Crystal record: Ni6AuAg3InSn (P3m1)

This crystal was modelled from Ni6AuAg3In2 (P3m1; itself made from NiIn by substitution) by replacing 50% of the In by Sn in an ordered pattern.

Method
r2SCAN: meta-GGA DFT (our DFT code), gave the structure
HSE06: hybrid DFT (our DFT code), relaxed for itself
PBEsol: plane-wave DFT (our DFT code), relaxed for itself
PET-OMat-S: machine-learned potential, relaxed for itself

Computing times, on virtual CPUs of a shared AMD EPYC server
Method | k-points | One run
r2SCAN (our DFT code) | 7×7×3 | 1.7 min on 1 CPU
PBEsol (our DFT code) | 7×7×3 | 44 s on 1 CPU
LAK (VASP) | 7×7×3 | not given
HSE06 (our DFT code) | 7×7×3 | 82 s on 8 CPUs
PET-OMat-S | n/a | under 1 s on 1 CPU
One run is the wall time to compute the 12-atom cell from scratch, at fixed geometry with those k-points, plus any analysis of its bands, orbitals and charges, which differs between methods.

The properties listed below are for a state with no moment on Ni. HSE06 tends to make a metal's bands too wide and its moments too large, so a GGA is often nearer to measurement. The density of states is a broadened average over interpolated bands, and can be 20% or more from the value at the Fermi level itself.

Structure
The crystal is trigonal (P3m1). Its primitive cell in extended XYZ format, in Å:
12
Lattice="4.9698 0 0 -2.4849 4.304 0 0 0 8.9098" pbc="T T T"
Ni 1.24 0.716 0.016
Ni 3.73 0.716 0.016
Ni 2.485 2.872 0.016
Ni 1.244 0.718 4.545
Ni 3.726 0.718 4.545
Ni 2.485 2.868 4.545
Ag 0 0 2.309
Ag 2.485 1.435 2.308
Ag 0 2.869 3.587
Sn 0 2.869 0.319
In 2.485 1.435 6.73
Au 0 0 6.703

Stability
At 0 K, PBEsol finds no imaginary vibration at the zone centre. In r2SCAN it is unstable against its elements.

Properties
Property | r2SCAN | HSE06 | PBEsol | PET-OMat-S
Formation energy (eV/atom) | 0.096 | 0.129 | 0.064 | 0.051
Volume per atom (Å³) | 15.88 | 16.02 | 15.56 | 16.30
Bulk modulus (GPa) | 122 | n/a | 131 | 111
Density of states within 0.4 eV of E_F (states/eV per atom) | 0.96 | 0.46 | 1.04 | n/a
Shear modulus (GPa) | 43 | n/a | 44 | 36
Debye temperature from elasticity (K) | 280 | n/a | 285 | 259

It has no band gap in r2SCAN, and the states at the Fermi level are mainly Ni d. It has none in HSE06 either.